Relaxed structures: GaBAs2

In GaBAs2, one Ga atom in 9 was replaced by Zn or Cd. All runs used one cell of 36 atoms, in which the atoms and the lattice relaxed.

Zn substituting for Ga in GaBAs2 (P3m1), 1 in 9, relaxed in r2SCAN:
{"group": "R3m", "cell": {"a": 10.959, "c": 18.617}, "sites": [["As", "3a", 0, 0, 0.0473], ["As", "3a", 0, 0, 0.3818], ["As", "3a", 0, 0, 0.7142], ["As", "9b", 0.2172, 0.1086, 0.2348], ["As", "9b", 0.2218, 0.4436, 0.5662], ["As", "9b", 0.2219, 0.4437, 0.2337], ["As", "18c", 0.0011, 0.3343, 0.7145], ["B", "9b", 0.2201, 0.1101, 0.0113], ["B", "9b", 0.2217, 0.4433, 0.0127], ["B", "9b", 0.2219, 0.4438, 0.3458], ["Ga", "3a", 0, 0, 0.5124], ["Ga", "3a", 0, 0, 0.8452], ["Ga", "18c", 0.0035, 0.3352, 0.8457], ["Zn", "3a", 0, 0, 0.1747]]}

Zn substituting for Ga in GaBAs2 (P3m1), 1 in 9, relaxed in PBEsol:
{"group": "R3m", "cell": {"a": 10.903, "c": 18.577}, "sites": [["As", "3a", 0, 0, 0.0469], ["As", "3a", 0, 0, 0.3815], ["As", "3a", 0, 0, 0.7137], ["As", "9b", 0.2161, 0.108, 0.2353], ["As", "9b", 0.2218, 0.4435, 0.5667], ["As", "9b", 0.2218, 0.4436, 0.2342], ["As", "18c", 0.0011, 0.3343, 0.714], ["B", "9b", 0.2203, 0.1102, 0.0115], ["B", "9b", 0.2217, 0.4435, 0.0131], ["B", "9b", 0.2219, 0.4438, 0.3461], ["Ga", "3a", 0, 0, 0.5122], ["Ga", "3a", 0, 0, 0.8448], ["Ga", "18c", 0.0039, 0.3353, 0.8453], ["Zn", "3a", 0, 0, 0.174]]}

Zn substituting for Ga in GaBAs2 (P3m1), 1 in 9, relaxed in HSE06:
{"group": "R3m", "cell": {"a": 10.94, "c": 18.653}, "sites": [["As", "3a", 0, 0, 0.0483], ["As", "3a", 0, 0, 0.3805], ["As", "3a", 0, 0, 0.7131], ["As", "9b", 0.2169, 0.1085, 0.9023], ["As", "9b", 0.2217, 0.4435, 0.2333], ["As", "9b", 0.2218, 0.4437, 0.9009], ["As", "18c", 0.0012, 0.3343, 0.3808], ["B", "9b", 0.2204, 0.1102, 0.6778], ["B", "9b", 0.2216, 0.4433, 0.6797], ["B", "9b", 0.2219, 0.4438, 0.0126], ["Ga", "3a", 0, 0, 0.1789], ["Ga", "3a", 0, 0, 0.5116], ["Ga", "18c", 0.0039, 0.3355, 0.5121], ["Zn", "3a", 0, 0, 0.8405]]}

Cd substituting for Ga in GaBAs2 (P3m1), 1 in 9, relaxed in r2SCAN:
{"group": "R3m", "cell": {"a": 10.998, "c": 18.751}, "sites": [["As", "3a", 0, 0, 0.039], ["As", "3a", 0, 0, 0.3832], ["As", "3a", 0, 0, 0.7142], ["As", "9b", 0.2199, 0.4399, 0.9054], ["As", "9b", 0.2211, 0.4422, 0.5641], ["As", "9b", 0.2218, 0.4435, 0.2342], ["As", "18c", 0.0026, 0.335, 0.7149], ["B", "9b", 0.2207, 0.4414, 0.015], ["B", "9b", 0.2209, 0.1105, 0.0085], ["B", "9b", 0.2218, 0.4435, 0.3461], ["Cd", "3a", 0, 0, 0.1709], ["Ga", "3a", 0, 0, 0.5135], ["Ga", "3a", 0, 0, 0.8449], ["Ga", "18c", 0.0038, 0.3364, 0.8458]]}

Cd substituting for Ga in GaBAs2 (P3m1), 1 in 9, relaxed in PBEsol:
{"group": "R3m", "cell": {"a": 10.936, "c": 18.714}, "sites": [["As", "3a", 0, 0, 0.0385], ["As", "3a", 0, 0, 0.3831], ["As", "3a", 0, 0, 0.7139], ["As", "9b", 0.2207, 0.4413, 0.906], ["As", "9b", 0.2209, 0.4419, 0.5645], ["As", "9b", 0.2217, 0.4433, 0.2348], ["As", "18c", 0.0026, 0.3349, 0.7145], ["B", "9b", 0.221, 0.442, 0.0155], ["B", "9b", 0.2213, 0.1106, 0.0086], ["B", "9b", 0.2217, 0.4434, 0.3465], ["Cd", "3a", 0, 0, 0.1701], ["Ga", "3a", 0, 0, 0.5134], ["Ga", "3a", 0, 0, 0.8446], ["Ga", "18c", 0.0044, 0.3368, 0.8453]]}

Cd substituting for Ga in GaBAs2 (P3m1), 1 in 9, relaxed in HSE06:
{"group": "R3m", "cell": {"a": 10.975, "c": 18.784}, "sites": [["As", "3a", 0, 0, 0.0495], ["As", "3a", 0, 0, 0.3805], ["As", "3a", 0, 0, 0.7055], ["As", "9b", 0.2203, 0.4406, 0.5726], ["As", "9b", 0.2211, 0.4421, 0.2314], ["As", "9b", 0.2218, 0.4435, 0.9014], ["As", "18c", 0.0025, 0.3348, 0.3812], ["B", "9b", 0.2208, 0.4416, 0.6818], ["B", "9b", 0.2212, 0.1106, 0.6752], ["B", "9b", 0.2218, 0.4435, 0.0129], ["Cd", "3a", 0, 0, 0.8371], ["Ga", "3a", 0, 0, 0.18], ["Ga", "3a", 0, 0, 0.5114], ["Ga", "18c", 0.0041, 0.3366, 0.5122]]}
